Relaxed structures: SnSiO4

The amount of N in SnSiO4 was varied, by putting it in place of one O atom (4-fold site) in cells of 24 and 12 atoms. In each cell the atoms and the lattice relaxed.

SnSiO4 (P-421m), relaxed in PBEsol (VASP):
{"group": "P-42_1m", "cell": {"a": 4.473, "c": 5.941}, "sites": [["O", "4e", 0.1813, 0.6813, 0.846], ["O", "4e", 0.2039, 0.7039, 0.4018], ["Si", "2c", 0, 0.5, 0.6133], ["Sn", "2c", 0, 0.5, 0.1344]]}

N substituting for O (4-fold site) in SnSiO4 (P-421m), 6.25% N, spin-polarized, relaxed in PBEsol (VASP):
24
Lattice="-4.4853 4.4853 0.0066 -4.4796 -4.4796 0 4.4781 0.0015 5.9646" pbc="T T T"
Sn -4.489 -2.231 0.791
Sn -4.477 2.237 0.803
O -3.057 -3.663 0.92
O -5.916 -0.803 0.924
N -1.421 -0.819 0.929
O -3.071 0.831 0.928
Si -6.722 0.003 2.316
Si -2.255 0.015 2.326
O -3.57 -1.322 2.391
O -5.402 1.327 2.419
O -0.918 1.33 2.391
O -3.567 3.162 2.419
O -1.335 -0.904 3.59
O -3.161 0.921 3.576
O 1.33 0.91 3.568
O -1.32 3.56 3.554
Si -0.018 -2.221 3.658
Si 0.009 2.231 3.669
O -0.819 -3.039 5.041
O -3.657 -1.434 5.032
O 0.8 -1.42 5.041
O -0.806 1.417 5.032
Sn -2.251 0.011 5.173
Sn 2.252 -0.013 5.162

N substituting for O (4-fold site) in SnSiO4 (P-421m), 12.5% N, spin-polarized, relaxed in PBEsol (VASP):
12
Lattice="4.4888 -0.0072 -0.0063 -0.0072 4.4888 0.0063 -0.0082 0.0082 6.0002" pbc="T T T"
Sn 4.484 2.239 0.786
O 1.407 0.834 0.93
N 3.052 3.67 0.935
Si 2.233 0.008 2.34
O 3.562 1.321 2.415
O 0.913 3.167 2.421
O 1.327 0.914 3.59
O 3.156 3.566 3.593
Si 4.475 2.248 3.683
O 3.674 1.425 5.049
O 0.809 3.056 5.055
Sn 2.238 4.484 5.199
